Computed properties of Sn2Ge6S4Te3Se (Cm)

This crystal was built from SnGe3S2Se2 (R3m; itself made from GeSe by substitution) by replacing 75% of the Se by Te in an ordered pattern.

How was it computed?
Structure relaxed by PBEsol in the program GPAW. Also run on that structure: the hybrid HSE06 (VASP). Relaxed separately: the machine-learned potential PET-OMat-S.

Computing times, on virtual CPUs of a shared Intel Xeon server
Method | k-points | One run
PBEsol (GPAW) | 6×4×6 | 6.7 min on 8 CPUs
r2SCAN (VASP) | 6×4×6 | not given
HSE06 (VASP) | 4×2×4 | not given
G0W0@PBEsol (VASP) | 4×2×4 | not given
PET-OMat-S | n/a | under 1 s on 1 CPU
One run is the wall time to compute the 16-atom cell from scratch, at fixed geometry with those k-points, plus any analysis of its bands, orbitals and charges, which differs between methods.

Spin-orbit coupling is left out of the properties listed below, though the crystal holds Te. The formation energy's elemental references include the S8 molecule.

Where are the atoms?
The crystal is monoclinic (Cm). Its primitive cell in extended XYZ format, in Å:
16
Lattice="2 -3.4641 0 6.002 3.4653 0.0007 -1.9991 1.1552 13.3777" pbc="T T T"
S 2.033 -1.135 11.865
S 3.981 2.298 11.842
S 0.009 0.005 5.09
S 4.027 0.015 4.934
Ge 5.966 1.135 13.048
Ge 2.001 1.155 13.072
Ge 0.082 0.047 10.159
Ge 3.907 -0.054 10.159
Ge 5.993 1.151 3.303
Ge 1.999 1.154 3.274
Te 6.005 1.158 8.63
Te 4.015 2.318 1.697
Te 2.002 -1.154 1.67
Se 1.999 1.154 8.721
Sn 2.03 -1.137 6.515
Sn 3.976 2.296 6.425

What is known of its stability?
At 0 K, PET-OMat-S finds no imaginary vibration in a supercell of 64 atoms.

What does the calculation predict?
Band gap (eV): PBEsol gives 0.16, HSE06 gives 0.37
Formation energy (eV/atom): PBEsol gives −0.238, PET-OMat-S gives −0.203
Volume per atom (Å³): PBEsol gives 23.18, PET-OMat-S gives 25.39
Bulk modulus (GPa): PET-OMat-S gives 33

The PBEsol gap is so narrow that the bands may be crossed or inverted.